Relaxed structures: SnGe2Sb2Te6

In SnGe2Sb2Te6, one Ge atom in 6 (site 1 of 2) was replaced by Cu, Ga or Bi. All runs used one cell of 33 atoms, in which the atoms and the lattice relaxed.

SnGe2Sb2Te6 (Cm), relaxed in r2SCAN+rVV10:
{"group": "Cm", "cell": {"a": 7.36, "b": 4.254, "c": 21.64, "beta": 96.5}, "sites": [["Ge", "2a", 0.2363, 0.5, 0.2092], ["Ge", "2a", 0.4589, 0, 0.3763], ["Sb", "2a", 0.1847, 0, 0.5544], ["Sb", "2a", 0.413, 0.5, 0.7386], ["Sn", "2a", 0.1429, 0.5, 0.9291], ["Te", "2a", 0.0011, 0, 0.0036], ["Te", "2a", 0.0488, 0.5, 0.6463], ["Te", "2a", 0.1039, 0, 0.3112], ["Te", "2a", 0.2732, 0, 0.8193], ["Te", "2a", 0.3245, 0.5, 0.4737], ["Te", "2a", 0.3817, 0, 0.1453]]}

Cu substituting for Ge (site 1 of 2) in SnGe2Sb2Te6 (Cm), 1 in 6, relaxed in r2SCAN+rVV10:
33
Lattice="-6.3364 -3.6583 0.0018 6.3347 -3.6554 -0.0009 2.1078 1.2169 21.6533" pbc="T T T"
Te -2.108 -3.658 0.124
Te 2.114 -3.655 0.124
Te 6.336 -3.652 0.122
Te -0.003 -4.877 3.147
Te -2.115 -1.221 3.161
Te 2.109 -1.22 3.16
Ge 2.106 -6.093 4.553
Ge -0.002 -2.443 4.553
Ge 4.225 -2.436 4.552
Te -2.124 -3.655 6.816
Te 2.117 -3.653 6.814
Te -0.004 -0.011 6.816
Cu -0.003 -4.877 7.517
Ge -2.115 -1.221 8.148
Ge 2.109 -1.22 8.147
Te 2.092 -6.089 10.245
Te -0.005 -2.457 10.245
Te 4.233 -2.432 10.244
Sb -2.128 -3.652 11.981
Sb 2.12 -3.651 11.981
Sb -0.003 -0.016 11.98
Te -0.004 -4.877 14.023
Te -2.115 -1.221 14.021
Te 2.109 -1.22 14.02
Sb 2.106 -6.094 15.999
Sb -0.002 -2.442 15.999
Sb 4.224 -2.436 15.998
Te -2.111 -3.659 17.766
Te 2.107 -3.659 17.766
Te 6.334 -3.653 17.764
Sn -0.004 -4.877 20.156
Sn -2.115 -1.22 20.161
Sn 2.11 -1.22 20.16

Cu substituting for Ge (site 1 of 2) in SnGe2Sb2Te6 (Cm), 1 in 6, relaxed in rVV10:
33
Lattice="-6.4913 -3.7478 0.0014 6.4901 -3.7456 -0.0007 2.1604 1.2473 21.9423" pbc="T T T"
Te -2.159 -3.747 0.219
Te 2.164 -3.746 0.218
Te 6.492 -3.741 0.217
Te -0.002 -4.996 3.097
Te -2.165 -1.251 3.093
Te 2.161 -1.249 3.093
Ge -4.324 -2.502 4.513
Ge -0.001 -2.493 4.512
Ge 4.321 -2.5 4.511
Te -2.176 -3.744 6.862
Te 2.169 -3.743 6.86
Te -0.004 -0.011 6.862
Cu -0.002 -4.996 7.508
Ge -2.166 -1.251 8.223
Ge 2.161 -1.25 8.222
Te 2.143 -6.237 10.409
Te -0.004 -2.519 10.409
Te 4.339 -2.49 10.409
Sb -2.185 -3.738 12.158
Sb 2.177 -3.738 12.158
Sb -0.003 -0.022 12.157
Te -0.003 -4.997 14.235
Te -2.166 -1.251 14.23
Te 2.161 -1.25 14.23
Sb 2.156 -6.242 16.246
Sb -0.002 -2.505 16.246
Sb 4.331 -2.495 16.246
Te -2.163 -3.748 18.022
Te 2.16 -3.748 18.022
Te 6.489 -3.744 18.02
Sn -0.002 -4.996 20.519
Sn -2.165 -1.25 20.523
Sn 2.162 -1.249 20.523

Ga substituting for Ge (site 1 of 2) in SnGe2Sb2Te6 (Cm), 1 in 6, relaxed in r2SCAN+rVV10:
33
Lattice="-6.3543 -3.6687 -0.0009 6.3494 -3.6602 0.0005 2.1205 1.2243 21.577" pbc="T T T"
Te -2.116 -3.663 0.107
Te 2.116 -3.662 0.108
Te 0.004 0.001 0.108
Te -0.006 -4.887 3.117
Te 4.229 -4.884 3.131
Te 2.115 -1.222 3.131
Ge 2.11 -6.106 4.514
Ge -0.003 -2.446 4.514
Ge 4.233 -2.44 4.515
Te -2.13 -3.661 6.706
Te 2.124 -3.658 6.706
Te -0.001 -0.012 6.707
Ge -2.118 -1.223 8.069
Ge 2.117 -1.22 8.07
Ga -0.003 -4.886 8.184
Te 2.079 -6.087 10.186
Te -0.002 -2.482 10.186
Te 4.266 -2.421 10.187
Sb -2.134 -3.657 11.926
Sb 2.13 -3.654 11.927
Sb 0.001 -0.017 11.926
Te -0.002 -4.885 13.967
Te -2.116 -1.222 13.964
Te 2.119 -1.219 13.964
Sb 2.108 -6.099 15.936
Sb 0.002 -2.451 15.936
Sb 4.245 -2.433 15.936
Te -2.118 -3.662 17.703
Te 2.122 -3.659 17.703
Te 0.005 0 17.703
Sn 0.001 -4.883 20.07
Sn -2.114 -1.22 20.07
Sn 2.121 -1.218 20.07

Ga substituting for Ge (site 1 of 2) in SnGe2Sb2Te6 (Cm), 1 in 6, relaxed in rVV10:
33
Lattice="-6.5153 -3.7616 -0.0003 6.5127 -3.7571 0.0001 2.1725 1.2543 21.8916" pbc="T T T"
Te -2.168 -3.759 0.2
Te 2.17 -3.759 0.199
Te 6.515 -3.754 0.2
Te -0.004 -5.014 3.05
Te -2.173 -1.254 3.053
Te 2.17 -1.253 3.053
Ge -4.339 -2.511 4.459
Ge -0.002 -2.501 4.459
Ge 4.335 -2.508 4.46
Te -2.207 -3.742 6.734
Te 2.202 -3.74 6.734
Te -0.001 -0.039 6.734
Ge -2.172 -1.254 8.121
Ge 2.17 -1.253 8.121
Ga -0.003 -5.013 8.26
Te 2.152 -6.256 10.393
Te -0.002 -2.526 10.393
Te 4.357 -2.496 10.393
Sb -2.185 -3.753 12.136
Sb 2.182 -3.752 12.138
Sb 0 -0.014 12.136
Te -0.001 -5.012 14.212
Te -2.171 -1.253 14.195
Te 2.172 -1.252 14.195
Sb 2.161 -6.258 16.209
Sb 0.001 -2.517 16.209
Sb 4.353 -2.498 16.21
Te -2.172 -3.758 17.978
Te 2.174 -3.756 17.978
Te 0.002 -0.001 17.978
Sn 0 -5.011 20.457
Sn -2.169 -1.253 20.459
Sn 2.173 -1.25 20.459

Bi substituting for Ge (site 1 of 2) in SnGe2Sb2Te6 (Cm), 1 in 6, relaxed in r2SCAN+rVV10:
33
Lattice="-6.4453 -3.7212 0.0028 6.4499 -3.7293 -0.0014 2.1413 1.2363 21.3586" pbc="T T T"
Te -2.144 -3.724 0.036
Te 2.147 -3.729 0.041
Te 6.451 -3.726 0.033
Te -2.15 -1.241 3.039
Te 2.149 -1.244 3.037
Te 0.002 -4.968 3.057
Ge -4.289 -2.487 4.399
Ge 0 -2.474 4.398
Ge 4.289 -2.493 4.397
Te -2.306 -3.633 6.572
Te 2.307 -3.637 6.569
Te -0.001 -0.183 6.571
Bi 0 -4.969 8.031
Ge 4.299 -4.97 8.056
Ge 2.148 -1.245 8.056
Te -4.292 -2.487 10.202
Te -0.001 -2.477 10.201
Te 4.29 -2.492 10.2
Sb -2.127 -3.739 11.934
Sb 2.124 -3.743 11.933
Sb 6.446 -3.704 11.931
Te -0.003 -4.97 13.847
Te -2.153 -1.243 13.844
Te 2.146 -1.245 13.843
Sb -4.299 -2.485 15.817
Sb -0.003 -2.484 15.816
Sb 4.29 -2.492 15.812
Te -2.148 -3.73 17.514
Te 2.138 -3.734 17.519
Te 6.444 -3.727 17.512
Sn -0.006 -4.972 19.817
Sn 4.296 -4.972 19.816
Sn 2.145 -1.247 19.816

Bi substituting for Ge (site 1 of 2) in SnGe2Sb2Te6 (Cm), 1 in 6, relaxed in rVV10:
33
Lattice="-6.601 -3.8111 0.0004 6.6023 -3.8133 -0.0002 2.1991 1.2696 21.632" pbc="T T T"
Te -2.199 -3.811 0.137
Te 2.197 -3.815 0.133
Te 0.001 0.001 0.137
Te 0 -5.084 2.987
Te -2.201 -1.27 2.962
Te 2.201 -1.272 2.962
Ge -4.392 -2.547 4.348
Ge 0 -2.531 4.347
Ge 4.39 -2.549 4.349
Te -2.343 -3.728 6.617
Te 2.346 -3.729 6.617
Te 0.001 -0.166 6.617
Bi 0 -5.083 8.098
Ge -2.2 -1.27 8.128
Ge 2.202 -1.271 8.128
Te -4.396 -2.545 10.342
Te -0.001 -2.535 10.342
Te 4.397 -2.545 10.341
Sb -2.179 -3.824 12.093
Sb 2.179 -3.825 12.093
Sb 6.602 -3.789 12.093
Te 0.002 -5.082 14.034
Te 4.399 -5.083 14.032
Te 2.2 -1.274 14.032
Sb -4.398 -2.546 16.056
Sb -0.003 -2.537 16.056
Sb 4.401 -2.543 16.053
Te -2.198 -3.816 17.764
Te 2.196 -3.815 17.755
Te 6.6 -3.809 17.763
Sn 0 -5.083 20.167
Sn -2.201 -1.273 20.166
Sn 2.198 -1.271 20.166
